Relaxed structures: TaNb6N7

Biaxial strain was applied to TaNb6N7 in the (0001) plane. Positive strain is tensile. The atoms and the rest of the lattice relaxed, so that the only stress is the imposed one.

TaNb6N7 (P-6m2), -2.4% biaxial strain in the (0001) plane, relaxed in PBE (VASP):
{"group": "P-6m2", "cell": {"a": 2.888, "c": 20.386}, "sites": [["N", "1d", "1/3", "2/3", 0.5], ["N", "2h", "1/3", "2/3", 0.0713], ["N", "2h", "1/3", "2/3", 0.2144], ["N", "2h", "1/3", "2/3", 0.3572], ["Nb", "2i", "2/3", "1/3", 0.1431], ["Nb", "2i", "2/3", "1/3", 0.2859], ["Nb", "2i", "2/3", "1/3", 0.4286], ["Ta", "1e", "2/3", "1/3", 0]]}

TaNb6N7 (P-6m2), -1.2% biaxial strain in the (0001) plane, relaxed in PBE (VASP):
{"group": "P-6m2", "cell": {"a": 2.923, "c": 20.287}, "sites": [["N", "1d", "1/3", "2/3", 0.5], ["N", "2h", "1/3", "2/3", 0.0712], ["N", "2h", "1/3", "2/3", 0.2145], ["N", "2h", "1/3", "2/3", 0.3572], ["Nb", "2i", "2/3", "1/3", 0.1431], ["Nb", "2i", "2/3", "1/3", 0.2859], ["Nb", "2i", "2/3", "1/3", 0.4286], ["Ta", "1e", "2/3", "1/3", 0]]}

TaNb6N7 (P-6m2), +1.2% biaxial strain in the (0001) plane, relaxed in PBE (VASP):
{"group": "P-6m2", "cell": {"a": 2.994, "c": 20.115}, "sites": [["N", "1d", "1/3", "2/3", 0.5], ["N", "2h", "1/3", "2/3", 0.0712], ["N", "2h", "1/3", "2/3", 0.2144], ["N", "2h", "1/3", "2/3", 0.3572], ["Nb", "2i", "2/3", "1/3", 0.1432], ["Nb", "2i", "2/3", "1/3", 0.2859], ["Nb", "2i", "2/3", "1/3", 0.4286], ["Ta", "1e", "2/3", "1/3", 0]]}

TaNb6N7 (P-6m2), +2.4% biaxial strain in the (0001) plane, relaxed in PBE (VASP):
{"group": "P-6m2", "cell": {"a": 3.03, "c": 20.043}, "sites": [["N", "1d", "1/3", "2/3", 0.5], ["N", "2h", "1/3", "2/3", 0.0711], ["N", "2h", "1/3", "2/3", 0.2144], ["N", "2h", "1/3", "2/3", 0.3572], ["Nb", "2i", "2/3", "1/3", 0.1432], ["Nb", "2i", "2/3", "1/3", 0.2859], ["Nb", "2i", "2/3", "1/3", 0.4286], ["Ta", "1e", "2/3", "1/3", 0]]}

TaNb6N7 (P-6m2), +2.4% biaxial strain in the (0001) plane, other dimensions held, relaxed in PBE (VASP):
{"group": "P-6m2", "cell": {"a": 3.03, "c": 20.195}, "sites": [["N", "1d", "1/3", "2/3", 0.5], ["N", "2h", "1/3", "2/3", 0.0711], ["N", "2h", "1/3", "2/3", 0.2144], ["N", "2h", "1/3", "2/3", 0.3572], ["Nb", "2i", "2/3", "1/3", 0.1432], ["Nb", "2i", "2/3", "1/3", 0.2859], ["Nb", "2i", "2/3", "1/3", 0.4286], ["Ta", "1e", "2/3", "1/3", 0]]}
